Relaxed structures: Nb2O5

Films of Nb2O5 were cut with (010) or (100) faces. Each has the bulk's composition, and bare surfaces. The in-plane lattice was held at the bulk's, and all atoms relaxed.

The (010) surface of Nb2O5 (Pmmn), 12.9 Å film, relaxed in PBEsol (Quantum ESPRESSO):
14
Lattice="3.9518 0 0 0 3.8208 0 0 0 24.2144" pbc="T T F"
O 3.816 0 6.623
O 1.861 1.91 6.659
Nb 0.074 1.91 7.004
O 0.034 1.91 8.885
Nb 0.25 1.91 10.773
O 2.038 1.91 10.796
O 0.021 0 11.276
O 3.931 1.91 12.938
O 1.914 0 13.418
Nb 3.701 0 13.441
O 3.918 0 15.329
Nb 3.878 0 17.21
O 2.091 0 17.555
O 0.136 1.91 17.591

The (100) surface of Nb2O5 (Pmmn), 9.5 Å film, relaxed in PBEsol (Quantum ESPRESSO):
35
Lattice="12.8945 0 0 0 3.9518 0 0 0 20.6341" pbc="T T F"
O 1.951 2.026 6.047
O 10.944 2.026 6.047
O 0 0.085 6.326
Nb 1.927 3.788 6.521
Nb 10.968 3.788 6.521
O 3.884 0.089 6.556
O 9.01 0.089 6.556
O 6.447 0.059 8.314
Nb 4.544 0.206 8.338
Nb 8.35 0.206 8.338
O 4.443 2.012 8.446
O 8.451 2.012 8.446
O 2.12 3.83 8.364
O 10.774 3.83 8.364
O 1.902 1.794 10.317
O 10.992 1.794 10.317
Nb 1.882 3.573 10.317
Nb 11.013 3.573 10.317
O 0 3.81 10.317
O 3.948 3.931 10.317
O 8.947 3.931 10.317
O 4.443 2.012 12.188
O 8.451 2.012 12.188
O 6.447 0.059 12.32
Nb 4.544 0.206 12.296
Nb 8.35 0.206 12.296
O 2.12 3.83 12.271
O 10.774 3.83 12.271
O 3.884 0.089 14.079
O 9.01 0.089 14.079
Nb 1.927 3.788 14.113
Nb 10.968 3.788 14.113
O 0 0.085 14.308
O 1.951 2.026 14.587
O 10.944 2.026 14.587
